Monoclinic Li8Au4Ga2AsP from first principles

Li8Au4Ga2AsP was built from Li4Au2GaAs (R3m; itself made from Li2AuGe by substitution) by replacing 50% of the As by P in an ordered pattern.

Method
The geometry is from PBEsol (VASP, 520 eV cutoff) under symmetry constraints. Values from the machine-learned potential PET-OMat-S follow a separate relaxation.

Computing times, on virtual CPUs of a shared server
Method | k-points | One run
PBEsol (VASP) | 8×5×5 | not given
r2SCAN (GPAW) | 8×5×5 | 8 min on 8 CPUs
PET-OMat-S | n/a | under 1 s on 1 CPU
One run is the wall time to compute the 16-atom cell from scratch, at fixed geometry with those k-points, plus any analysis of its bands, orbitals and charges, which differs between methods.

The density of states is a broadened average over interpolated bands, and can be 20% or more from the value at the Fermi level itself. The formation energy's elemental references include orthorhombic P. The k-mesh alone can make changes of about 3% in the density of states, so its trend here is hardly resolved.

Structure
The crystal is monoclinic (Pm). Its primitive cell in extended XYZ format, in Å:
16
Lattice="-2.1548 -3.7322 0 -6.4713 3.7362 0.0146 2.1693 -1.2524 -7.169" pbc="T T T"
Li -6.471 1.248 -1.015
Li -2.161 1.247 -0.961
Li -4.309 2.488 -1.758
Li -2.171 -1.235 -1.767
Li -4.345 2.509 -4.406
Li -2.094 -1.279 -4.422
Li 0.007 -0.004 -5.335
Li -4.295 -0.008 -5.318
Ga -4.302 2.484 -7.139
Ga -2.14 -1.253 -7.147
P 0.022 -2.501 -3.693
As -2.149 1.241 -3.676
Au 0.043 -0.025 -2.602
Au -4.371 0.035 -2.582
Au 0.011 -2.494 -6.259
Au -2.143 1.237 -6.325

Stability
At 0 K, PET-OMat-S finds no imaginary vibration in a supercell of 32 atoms.

Properties
Formation energy (eV/atom): PBEsol gives −0.541, PET-OMat-S gives −0.541
Volume per atom (Å³): PBEsol gives 14.42, PET-OMat-S gives 15.07
Bulk modulus (GPa): PET-OMat-S gives 62
Density of states within 0.4 eV of E_F (states/eV per atom): PBEsol gives 0.23

It has no band gap in PBEsol, and the states at the Fermi level are mainly Au d, Ga p and Au p.